Relaxed structures from a DFT study of Sn on P's site in BP (F-43m)

They can include metastable forms and reference structures, such as a clean host or a free molecule. Learned potentials proposed many of the starting structures, and made any amorphous part.

A periodic cell (B27P26Sn, charge -1), relaxed in r2SCAN:
54
Lattice="-6.8043 0 6.8043 0 6.8043 6.8043 -6.8043 6.8043 0" pbc="T T T"
B -4.538 4.545 0.007
B -4.534 2.267 2.27
B -6.802 4.545 2.269
B -9.062 6.808 2.27
B -0.104 2.379 2.374
B -4.426 6.697 2.375
P -3.4 3.405 3.395
P -5.643 5.659 3.406
P -7.946 7.966 3.409
B -9.069 4.537 4.541
B -4.548 4.541 4.537
B -11.342 6.809 4.547
B -6.799 6.807 4.531
B -9.069 9.058 4.536
B -6.798 2.267 4.551
P -5.644 3.413 5.656
P -7.935 5.674 5.669
P -3.399 5.672 5.665
P -5.669 7.94 5.664
P -10.195 7.962 5.654
P -7.935 10.208 5.661
B -4.437 2.368 6.704
B -0.093 6.707 6.705
B -9.06 2.266 6.811
B -6.798 4.529 6.809
B -9.079 6.81 6.812
B -4.534 6.806 6.806
B -6.802 9.075 6.808
B -9.069 11.341 6.822
P -5.667 5.668 7.932
Sn -12.471 7.94 7.942
P -7.937 7.94 7.934
P -3.396 7.938 7.933
P -10.194 10.221 7.908
P -5.668 10.21 7.936
P -7.948 12.464 7.908
P -7.943 3.413 7.957
P -10.196 5.663 7.957
B -9.07 4.538 9.058
B -6.799 6.806 9.074
B -9.077 9.073 9.072
B -11.34 11.335 9.074
P -7.935 5.671 10.2
P -10.191 7.915 10.212
P -5.669 7.941 10.206
P -12.497 10.219 10.212
P -7.934 10.205 10.203
P -10.205 12.477 10.203
B -9.072 6.822 11.341
B -11.341 9.071 11.337
B -13.588 11.341 11.342
P -7.945 7.916 12.46
P -10.205 10.205 12.473
P -12.493 12.468 12.461

A periodic cell (B27P26Sn, charge +1), relaxed in r2SCAN:
54
Lattice="-6.8043 0 6.8043 0 6.8043 6.8043 -6.8043 6.8043 0" pbc="T T T"
B -2.268 2.268 0.006
B -4.535 4.535 0.006
B -2.268 0.013 2.274
B -4.534 2.268 2.269
B -6.79 4.534 2.274
B -0.119 2.393 2.365
B -4.416 6.678 2.368
P -3.399 3.404 3.404
P -5.651 5.657 3.427
P -7.949 7.953 3.426
B -2.259 2.269 4.527
B -9.072 4.535 4.536
B -4.537 4.54 4.53
B -6.798 6.808 4.537
B -2.277 6.803 4.528
B -4.542 9.067 4.537
P -5.675 3.421 5.654
P -7.938 5.67 5.672
P -3.41 5.676 5.679
P -10.186 7.933 5.653
P -5.67 7.938 5.677
P -7.931 10.199 5.678
B -4.412 2.393 6.628
B -0.122 6.68 6.627
B -6.804 4.537 6.81
B -2.268 4.536 6.784
B -9.073 6.801 6.811
B -4.539 6.807 6.813
B -6.802 9.068 6.813
P -5.674 5.671 7.941
P -7.939 7.933 7.94
P -3.402 7.941 7.94
P -5.665 10.205 7.94
P -7.956 3.42 7.953
P -10.188 5.649 7.955
Sn -12.476 7.937 7.979
P -10.21 10.204 7.972
P -7.935 12.476 7.971
B -9.07 4.533 9.055
B -4.551 4.537 9.079
B -6.806 6.802 9.074
B -9.072 9.057 9.078
P -7.942 5.667 10.209
P -10.195 7.921 10.231
P -5.67 7.937 10.204
P -12.494 10.217 10.231
P -7.939 10.207 10.206
P -10.206 12.472 10.206
B -6.804 4.531 11.333
B -4.537 6.805 11.328
B -6.803 9.068 11.328
P -7.958 7.942 12.457
P -10.206 10.205 12.476
P -12.471 12.453 12.457

A periodic cell (B27P26Sn, atomic moments summing to 0.7 μB), relaxed in r2SCAN:
54
Lattice="-6.8043 0 6.8043 0 6.8043 6.8043 -6.8043 6.8043 0" pbc="T T T"
B -2.264 0.009 2.266
B -4.534 2.269 2.265
B -6.793 4.538 2.267
B -0.117 2.39 2.372
B -4.418 6.681 2.371
P -3.398 3.404 3.394
P -5.648 5.656 3.413
P -7.95 7.957 3.414
B -4.542 4.538 4.529
B -6.799 6.807 4.53
B -9.066 9.066 4.528
B -4.539 9.069 4.53
P -5.664 3.418 5.646
P -10.189 7.943 5.645
P -7.935 5.671 5.663
P -3.405 5.674 5.663
P -5.668 7.938 5.664
P -7.932 10.203 5.665
B -4.421 2.384 6.652
B -0.113 6.687 6.651
B -9.067 2.268 6.805
B -11.339 4.539 6.805
B -6.802 4.533 6.806
B -2.268 4.536 6.796
B -9.075 6.804 6.806
B -4.536 6.806 6.805
B -6.801 9.07 6.805
P -7.952 3.417 7.947
P -10.191 5.655 7.947
P -5.671 5.671 7.93
P -7.937 7.936 7.929
P -3.401 7.941 7.93
P -10.2 10.213 7.937
P -5.666 10.206 7.929
P -7.942 12.467 7.937
Sn -12.473 7.939 7.959
B -9.071 4.536 9.052
B -4.545 4.534 9.07
B -6.804 6.805 9.069
B -9.075 9.062 9.07
P -7.939 5.668 10.197
P -10.193 7.919 10.217
P -5.668 7.938 10.196
P -12.493 10.22 10.217
P -7.939 10.206 10.196
P -10.205 12.473 10.196
B -9.075 6.811 11.331
B -4.536 6.807 11.332
B -6.801 9.07 11.332
B -13.6 11.337 11.332
B -9.071 11.34 11.338
P -7.953 7.934 12.449
P -12.477 12.457 12.449
P -10.207 10.205 12.467

A periodic cell (B64P63Sn, charge -1), relaxed in r2SCAN:
128
Lattice="-9.0723 0 9.0723 0 9.0723 9.0723 -9.0723 9.0723 0" pbc="T T T"
B -2.261 2.266 0.003
B -6.808 6.811 0.005
B -2.262 0.003 2.265
B -4.535 2.266 2.267
B -9.07 6.812 2.266
B -0.118 2.387 2.387
B -6.687 8.955 2.387
P -3.404 3.402 3.405
P -5.67 5.668 3.403
P -7.915 7.916 3.425
P -10.227 10.228 3.423
B -6.805 2.267 4.537
B -9.074 4.539 4.54
B -4.538 4.535 4.535
B -11.339 6.806 4.536
B -13.605 9.073 4.541
B -9.069 9.075 4.531
B -6.807 11.338 4.53
B -6.81 6.788 4.553
B -11.355 11.334 4.551
P -5.668 3.402 5.669
P -7.934 5.67 5.671
P -3.402 5.669 5.671
P -10.204 7.942 5.669
P -5.67 7.936 5.673
P -12.473 10.214 5.671
P -7.938 10.206 5.667
P -10.207 12.475 5.673
B -6.809 0.004 6.811
B -9.071 2.266 6.813
B -11.34 4.537 6.805
B -6.809 4.554 6.788
B -13.61 6.806 6.806
B -9.074 6.802 6.802
B -4.538 6.805 6.806
B -11.344 9.073 6.803
B -6.805 9.073 6.806
B -13.593 11.334 6.79
B -9.071 11.339 6.805
B -11.338 13.607 6.806
P -7.914 3.425 7.916
P -10.205 5.668 7.942
P -5.669 5.672 7.939
P -12.477 7.942 7.942
P -7.94 7.936 7.938
P -3.404 7.935 7.939
P -14.722 10.228 7.918
P -10.208 10.206 7.937
P -5.669 10.207 7.937
P -12.472 12.474 7.937
P -7.938 12.476 7.937
P -10.207 14.74 7.938
B -6.685 2.388 8.954
B -0.119 8.955 8.954
B -13.607 4.539 9.072
B -9.07 4.53 9.075
B -11.344 6.802 9.073
B -6.805 6.805 9.074
B -13.614 9.076 9.078
B -9.074 9.072 9.073
B -4.537 9.073 9.073
B -11.341 11.339 9.075
B -6.803 11.342 9.072
B -13.591 13.625 9.078
B -9.072 13.607 9.075
B -11.357 15.859 9.079
P -10.229 3.425 10.23
P -12.475 5.669 10.213
P -7.938 5.666 10.207
P -14.721 7.917 10.23
P -10.208 7.936 10.207
P -5.668 7.936 10.209
Sn -17.01 10.205 10.207
P -12.477 10.206 10.21
P -7.938 10.206 10.207
P -3.398 10.205 10.206
P -14.72 12.497 10.184
P -10.208 12.476 10.209
P -5.668 12.475 10.207
P -12.475 14.741 10.202
P -7.939 14.744 10.208
P -10.228 16.989 10.183
B -11.357 4.553 11.336
B -13.593 6.788 11.335
B -9.071 6.804 11.34
B -11.339 9.073 11.342
B -6.803 9.072 11.342
B -13.616 11.338 11.339
B -9.073 11.341 11.342
B -15.879 13.603 11.339
B -11.343 13.611 11.343
B -6.805 13.607 11.341
B -13.605 15.874 11.342
P -10.207 5.672 12.476
P -12.473 7.936 12.476
P -7.937 7.936 12.477
P -14.72 10.182 12.498
P -10.208 10.208 12.478
P -5.667 10.206 12.477
P -17.033 12.496 12.497
P -12.478 12.472 12.473
P -7.94 12.476 12.478
P -14.745 14.741 12.474
P -10.204 14.745 12.473
P -12.472 17.014 12.473
B -11.339 6.805 13.608
B -13.591 9.077 13.627
B -9.072 9.073 13.609
B -11.343 11.342 13.612
B -18.139 13.625 13.625
B -13.609 13.609 13.609
B -15.876 15.874 13.613
P -10.207 7.936 14.741
P -12.476 10.203 14.743
P -7.94 10.207 14.746
P -14.745 12.473 14.74
P -10.204 12.472 14.746
P -17.016 14.741 14.743
P -12.474 14.745 14.743
P -14.745 17.014 14.746
B -11.36 9.076 15.859
B -13.607 11.343 15.876
B -15.876 13.611 15.876
B -18.138 15.86 15.861
P -10.231 10.181 16.988
P -12.472 12.473 17.014
P -14.745 14.746 17.014
P -17.034 16.989 16.99

A periodic cell (B64P63Sn, atomic moments summing to 0.7 μB), relaxed in r2SCAN:
128
Lattice="-9.0723 0 9.0723 0 9.0723 9.0723 -9.0723 9.0723 0" pbc="T T T"
B -2.265 2.267 0.006
B -4.537 4.536 0.002
B -6.807 6.804 0.003
B -2.264 0.006 2.268
B -4.536 2.268 2.269
B -6.805 4.537 2.268
B -9.07 6.806 2.265
B -0.116 2.39 2.387
B -6.67 8.947 2.384
P -3.406 3.405 3.406
P -5.669 5.67 3.403
P -7.929 7.922 3.422
P -10.235 10.231 3.432
B -4.536 0.001 4.536
B -9.072 4.535 4.535
B -4.538 4.536 4.537
B -11.339 6.805 4.535
B -9.071 9.08 4.533
B -6.81 11.338 4.534
B -2.286 2.268 4.555
B -6.804 6.789 4.551
B -4.518 9.073 4.554
B -9.07 13.626 4.556
P -5.671 3.399 5.67
P -7.943 5.67 5.67
P -3.403 5.671 5.672
P -10.206 7.94 5.67
P -5.669 7.937 5.674
P -12.473 10.207 5.67
P -7.939 10.207 5.674
P -10.211 12.477 5.676
B -11.341 4.535 6.805
B -6.804 4.55 6.788
B -13.609 6.804 6.804
B -9.073 6.805 6.806
B -4.535 6.803 6.807
B -11.339 9.074 6.804
B -6.803 9.072 6.805
B -13.587 11.336 6.782
B -9.073 11.342 6.805
B -4.536 11.341 6.805
B -11.34 13.609 6.808
B -6.805 13.608 6.805
P -7.933 3.418 7.924
P -10.207 5.668 7.941
P -5.673 5.671 7.941
P -12.475 7.938 7.938
P -7.938 7.939 7.939
P -3.404 7.94 7.94
P -14.717 10.217 7.913
P -10.205 10.207 7.939
P -5.671 10.206 7.939
P -12.474 12.47 7.939
P -7.939 12.474 7.94
P -10.204 14.742 7.939
B -6.666 2.39 8.936
B -0.115 8.947 8.939
B -9.073 4.534 9.08
B -4.519 4.551 9.071
B -11.34 6.804 9.073
B -6.805 6.805 9.074
B -13.606 9.073 9.075
B -9.072 9.071 9.073
B -4.537 9.073 9.074
B -11.338 11.339 9.074
B -6.803 11.341 9.073
B -9.072 13.607 9.073
B -11.357 15.859 9.073
P -10.234 3.428 10.232
P -12.473 5.669 10.209
P -7.939 5.67 10.209
P -14.718 7.913 10.221
P -10.207 7.938 10.209
P -5.672 7.94 10.208
Sn -17.026 10.214 10.221
P -12.475 10.206 10.206
P -7.938 10.206 10.206
P -3.402 10.206 10.208
P -14.726 12.492 10.201
P -10.204 12.472 10.207
P -5.671 12.475 10.21
P -12.475 14.741 10.213
P -7.939 14.743 10.207
P -10.226 16.994 10.196
B -6.811 4.532 11.341
B -11.359 4.553 11.337
B -13.589 6.785 11.334
B -9.074 6.803 11.341
B -4.538 6.805 11.342
B -11.34 9.072 11.341
B -6.805 9.072 11.342
B -13.607 11.335 11.34
B -9.071 11.339 11.342
B -11.338 13.606 11.34
P -10.21 5.672 12.478
P -12.474 7.936 12.475
P -7.94 7.937 12.475
P -14.721 10.193 12.5
P -10.207 10.205 12.475
P -5.67 10.208 12.475
P -17.035 12.501 12.505
P -12.475 12.473 12.474
P -7.937 12.474 12.474
P -14.745 14.739 12.475
P -10.206 14.743 12.475
P -12.474 17.012 12.475
B -11.338 6.806 13.609
B -6.805 6.803 13.608
B -9.072 9.072 13.608
B -11.34 11.34 13.608
B -6.806 11.339 13.608
B -13.61 13.606 13.608
P -10.206 7.938 14.744
P -12.475 10.209 14.743
P -7.938 10.205 14.745
P -14.746 12.473 14.742
P -10.207 12.475 14.743
P -17.012 14.74 14.742
P -12.475 14.742 14.742
P -14.743 17.011 14.742
B -11.358 9.075 15.859
B -6.806 9.072 15.875
B -9.073 11.336 15.875
B -18.137 15.856 15.856
P -10.23 10.193 16.991
P -12.474 12.474 17.014
P -14.744 14.743 17.012
P -17.026 16.985 16.986

A periodic cell (B27P26Sn, charge +1), relaxed in HSE06:
54
Lattice="-6.8043 0 6.8043 0 6.8043 6.8043 -6.8043 6.8043 0" pbc="T T T"
B -2.268 2.27 0.01
B -4.535 4.532 0.01
B -2.27 0.016 2.275
B -4.533 2.269 2.271
B -6.786 4.532 2.276
B -0.114 2.39 2.368
B -4.421 6.682 2.367
P -3.398 3.404 3.4
P -5.651 5.656 3.429
P -7.951 7.953 3.428
B -2.261 2.271 4.527
B -9.072 4.535 4.539
B -4.534 4.539 4.528
B -0.001 4.531 4.529
B -6.797 6.809 4.539
B -2.275 6.799 4.527
B -4.543 9.066 4.539
P -5.678 3.425 5.65
P -10.185 7.927 5.65
P -7.937 5.671 5.67
P -3.412 5.679 5.676
P -5.67 7.937 5.678
P -7.929 10.196 5.677
B -4.409 2.398 6.613
B -0.126 6.674 6.614
B -6.807 4.537 6.814
B -2.268 4.535 6.775
B -9.071 6.802 6.814
B -4.539 6.807 6.816
B -6.801 9.067 6.814
P -5.676 5.672 7.939
P -7.936 7.933 7.939
P -3.403 7.943 7.939
P -5.665 10.202 7.939
P -7.956 3.42 7.957
P -10.19 5.652 7.954
Sn -12.474 7.936 7.998
P -10.212 10.2 7.979
P -7.932 12.478 7.979
B -9.073 4.537 9.055
B -4.553 4.54 9.08
B -6.807 6.802 9.075
B -9.07 9.054 9.081
P -7.941 5.665 10.205
P -10.194 7.921 10.233
P -5.671 7.938 10.198
P -12.493 10.22 10.233
P -7.94 10.208 10.205
P -10.204 12.471 10.206
B -4.539 6.807 11.324
B -6.802 9.068 11.325
P -7.961 7.946 12.454
P -10.208 10.204 12.475
P -12.466 12.45 12.454

A periodic cell (B27P26Sn, net moment 1 μB), relaxed in HSE06:
54
Lattice="-6.8043 0 6.8043 0 6.8043 6.8043 -6.8043 6.8043 0" pbc="T T T"
B -2.263 2.268 0.004
B -4.535 4.538 0.004
B -2.264 0.012 2.268
B -4.533 2.268 2.265
B -6.792 4.537 2.268
B -0.111 2.386 2.368
B -4.422 6.686 2.368
P -3.399 3.404 3.391
P -5.648 5.656 3.413
P -7.949 7.959 3.413
B -4.541 4.538 4.529
B -6.799 6.808 4.531
B -9.068 9.066 4.528
B -4.539 9.069 4.532
P -5.667 3.421 5.641
P -10.188 7.94 5.641
P -7.937 5.671 5.662
P -3.405 5.674 5.662
P -5.67 7.938 5.664
P -7.933 10.201 5.661
B -4.424 2.382 6.645
B -0.11 6.689 6.646
B -6.803 4.534 6.808
B -2.266 4.536 6.793
B -9.075 6.804 6.808
B -4.536 6.806 6.805
B -6.802 9.071 6.805
P -7.951 3.418 7.948
P -10.191 5.654 7.948
P -5.671 5.671 7.929
P -7.937 7.936 7.929
P -3.401 7.94 7.929
P -10.203 10.21 7.94
P -5.667 10.204 7.93
P -7.939 12.471 7.942
Sn -12.473 7.938 7.972
B -9.071 4.536 9.053
B -4.546 4.535 9.073
B -6.805 6.802 9.069
B -9.073 9.062 9.072
P -7.939 5.667 10.196
P -10.192 7.917 10.218
P -5.67 7.938 10.191
P -12.494 10.22 10.218
P -7.937 10.207 10.196
P -10.204 12.474 10.196
B -9.074 6.809 11.333
B -4.538 6.808 11.33
B -6.799 9.069 11.331
B -13.6 11.339 11.334
B -9.071 11.34 11.338
P -7.954 7.936 12.446
P -12.475 12.456 12.447
P -10.205 10.205 12.467

A periodic cell (B27P26Sn, charge -1), relaxed in HSE06:
54
Lattice="-6.8043 0 6.8043 0 6.8043 6.8043 -6.8043 6.8043 0" pbc="T T T"
B -2.261 2.265 0.007
B -4.537 4.545 0.008
B -4.533 2.273 2.272
B -6.795 4.541 2.269
B -9.065 6.809 2.267
B -0.11 2.386 2.384
B -4.421 6.689 2.382
P -3.396 3.406 3.398
P -5.647 5.658 3.413
P -7.951 7.961 3.411
B -6.797 2.266 4.541
B -9.07 4.538 4.541
B -4.549 4.536 4.539
B -11.341 6.809 4.546
B -6.799 6.81 4.535
B -9.069 9.059 4.539
P -5.654 3.414 5.654
P -7.933 5.672 5.667
P -3.4 5.672 5.658
P -5.665 7.939 5.665
P -10.192 7.957 5.654
P -7.936 10.208 5.663
B -4.426 2.381 6.696
B -0.106 6.694 6.695
B -6.797 4.533 6.814
B -9.075 6.809 6.811
B -4.531 6.804 6.806
B -6.802 9.073 6.805
B -9.071 11.344 6.817
P -5.667 5.675 7.935
Sn -12.472 7.94 7.938
P -7.936 7.94 7.933
P -3.402 7.941 7.935
P -10.185 10.225 7.915
P -5.668 10.207 7.93
P -7.95 12.457 7.915
P -7.946 3.414 7.951
P -10.192 5.661 7.952
B -9.069 4.537 9.058
B -6.804 6.806 9.077
B -9.074 9.069 9.075
B -11.34 11.338 9.072
P -7.939 5.669 10.201
P -10.189 7.916 10.217
P -5.666 7.938 10.2
P -12.492 10.224 10.215
P -7.936 10.209 10.202
P -10.205 12.477 10.201
B -9.068 6.821 11.343
B -11.34 9.072 11.338
B -13.593 11.341 11.343
P -7.945 7.925 12.457
P -10.206 10.207 12.472
P -12.489 12.463 12.457

A periodic cell (B27P26Sn, charge +1), relaxed in DD-RSH-CAM:
54
Lattice="-6.8043 0 6.8043 0 6.8043 6.8043 -6.8043 6.8043 0" pbc="T T T"
B -2.268 2.27 0.01
B -4.535 4.532 0.01
B -2.27 0.016 2.276
B -4.533 2.269 2.271
B -6.786 4.532 2.277
B -0.117 2.393 2.37
B -4.418 6.679 2.37
P -3.398 3.404 3.401
P -5.651 5.656 3.429
P -7.951 7.953 3.428
B -2.26 2.27 4.527
B -9.072 4.535 4.54
B -4.534 4.54 4.528
B -0.001 4.531 4.529
B -6.797 6.809 4.539
B -2.276 6.8 4.526
B -4.543 9.066 4.539
P -5.678 3.425 5.649
P -10.184 7.927 5.65
P -7.937 5.671 5.67
P -3.412 5.679 5.676
P -5.67 7.937 5.678
P -7.928 10.196 5.677
B -4.405 2.401 6.612
B -0.129 6.671 6.612
B -6.806 4.537 6.814
B -2.268 4.535 6.775
B -9.071 6.802 6.814
B -4.539 6.807 6.816
B -6.801 9.067 6.815
P -5.676 5.672 7.939
P -7.936 7.933 7.939
P -3.403 7.943 7.939
P -5.666 10.202 7.94
P -7.955 3.42 7.956
P -10.19 5.652 7.954
Sn -12.474 7.936 7.992
P -10.211 10.201 7.979
P -7.933 12.476 7.979
B -9.073 4.537 9.054
B -4.553 4.54 9.08
B -6.807 6.802 9.075
B -9.07 9.054 9.081
P -7.941 5.665 10.205
P -10.194 7.921 10.233
P -5.671 7.938 10.199
P -12.493 10.22 10.233
P -7.94 10.208 10.205
P -10.204 12.471 10.206
B -4.539 6.807 11.325
B -6.802 9.068 11.326
P -7.961 7.946 12.454
P -10.208 10.204 12.475
P -12.466 12.45 12.454

A periodic cell (B27P26Sn, net moment 1 μB), relaxed in DD-RSH-CAM:
54
Lattice="-6.8043 0 6.8043 0 6.8043 6.8043 -6.8043 6.8043 0" pbc="T T T"
B -2.264 0.009 2.266
B -4.534 2.269 2.265
B -6.793 4.538 2.267
B -0.117 2.39 2.372
B -4.418 6.681 2.371
P -3.398 3.404 3.394
P -5.648 5.656 3.413
P -7.95 7.957 3.414
B -4.542 4.538 4.529
B -6.799 6.807 4.53
B -9.066 9.066 4.528
B -4.539 9.069 4.53
P -5.664 3.418 5.646
P -10.189 7.943 5.645
P -7.935 5.671 5.663
P -3.405 5.674 5.663
P -5.668 7.938 5.664
P -7.932 10.203 5.665
B -4.421 2.384 6.652
B -0.113 6.687 6.651
B -9.067 2.268 6.805
B -11.339 4.539 6.805
B -6.802 4.533 6.806
B -2.268 4.536 6.796
B -9.075 6.804 6.806
B -4.536 6.806 6.805
B -6.801 9.07 6.805
P -7.952 3.417 7.947
P -10.191 5.655 7.947
P -5.671 5.671 7.93
P -7.937 7.936 7.929
P -3.401 7.941 7.93
P -10.2 10.213 7.937
P -5.666 10.206 7.929
P -7.942 12.467 7.937
Sn -12.473 7.939 7.959
B -9.071 4.536 9.052
B -4.545 4.534 9.07
B -6.804 6.805 9.069
B -9.075 9.062 9.07
P -7.939 5.668 10.197
P -10.193 7.919 10.217
P -5.668 7.938 10.196
P -12.493 10.22 10.217
P -7.939 10.206 10.196
P -10.205 12.473 10.196
B -9.075 6.811 11.331
B -4.536 6.807 11.332
B -6.801 9.07 11.332
B -13.6 11.337 11.332
B -9.071 11.34 11.338
P -7.953 7.934 12.449
P -12.477 12.457 12.449
P -10.207 10.205 12.467

A periodic cell (B27P26Sn, charge -1), relaxed in DD-RSH-CAM:
54
Lattice="-6.8043 0 6.8043 0 6.8043 6.8043 -6.8043 6.8043 0" pbc="T T T"
B -4.537 4.545 0.007
B -4.533 2.269 2.271
B -6.8 4.543 2.269
B -9.063 6.809 2.269
B -0.11 2.385 2.382
B -4.42 6.69 2.382
P -3.398 3.405 3.396
P -5.645 5.658 3.409
P -7.949 7.964 3.41
B -6.798 2.266 4.548
B -9.069 4.538 4.542
B -4.549 4.539 4.538
B -11.342 6.81 4.547
B -6.799 6.808 4.533
B -9.069 9.058 4.538
P -5.648 3.414 5.654
P -7.934 5.674 5.668
P -3.399 5.672 5.662
P -5.668 7.94 5.664
P -10.194 7.959 5.654
P -7.936 10.208 5.661
B -4.429 2.377 6.698
B -0.101 6.699 6.698
B -9.061 2.266 6.811
B -6.798 4.53 6.811
B -9.078 6.809 6.812
B -4.533 6.806 6.807
B -6.802 9.074 6.807
B -9.069 11.342 6.821
P -5.667 5.671 7.933
Sn -12.472 7.94 7.941
P -7.937 7.94 7.933
P -3.398 7.939 7.933
P -10.191 10.223 7.911
P -5.668 10.209 7.933
P -7.949 12.461 7.91
P -7.945 3.414 7.954
P -10.194 5.661 7.954
B -9.07 4.538 9.058
B -6.801 6.806 9.075
B -9.076 9.071 9.073
B -11.34 11.337 9.074
P -7.937 5.67 10.2
P -10.19 7.916 10.214
P -5.668 7.94 10.203
P -12.494 10.222 10.213
P -7.934 10.206 10.202
P -10.204 12.478 10.202
B -9.07 6.822 11.342
B -11.34 9.072 11.337
B -13.59 11.341 11.342
P -7.946 7.92 12.458
P -10.205 10.206 12.472
P -12.49 12.466 12.458
